Crystal record: WPO5 (P4/nmm)

This crystal was modelled from MoPO5 (P4/n) by replacing Mo by W.

The geometry is from r2SCAN (VASP, 520 eV cutoff) under symmetry constraints. Values from the machine-learned potential PET-OMat-S follow a separate relaxation.

Computing times, on virtual CPUs of a shared server
Method | k-points | One run
r2SCAN (VASP) | 6×6×8 | 2.6 min on 4 CPUs
PET-OMat-S | n/a | under 1 s on 1 CPU
One run is the wall time to compute the 14-atom cell from scratch, at fixed geometry with those k-points, plus any analysis of its bands, orbitals and charges, which differs between methods.

The density of states is a broadened average over interpolated bands, and can be 20% or more from the value at the Fermi level itself. The orbitals' densities at the program's own Fermi level add up to more than the r2SCAN density of states. Two such values in three are over 10% too low, and some by half. The formation energy's elemental references include orthorhombic P.

The crystal is tetragonal (P4/nmm). Its primitive cell in POSCAR format:
WPO5
1.0
6.4655 0 0
0 6.4655 0
0 0 3.8342
O P W
10 2 2
Direct
0.6947 0.5 0.7254
0 0.8053 0.7254
0 0.1947 0.7254
0.3053 0.5 0.7254
0.5 0 0.78
0 0.5 0.22
0.1947 0 0.2746
0.5 0.3053 0.2746
0.5 0.6947 0.2746
0.8053 0 0.2746
0.5 0.5 0.5
0 0 0.5
0 0.5 0.7185
0.5 0 0.2815

Property | Method and value
Formation energy (eV/atom) | r2SCAN gives −2.275
Volume per atom (Å³) | r2SCAN gives 11.45, PET-OMat-S gives 12.10
Bulk modulus (GPa) | PET-OMat-S gives 168
Density of states within 0.4 eV of E_F (states/eV per atom) | r2SCAN gives 0.35

It has no band gap in r2SCAN, and the states at the Fermi level are mainly W d.

A sample of this composition has been made, with a cell that fits Pnma (Minelli et al., 2026).

At 0 K, PET-OMat-S finds it unstable, with imaginary vibration at the zone centre (down to 55i cm⁻¹).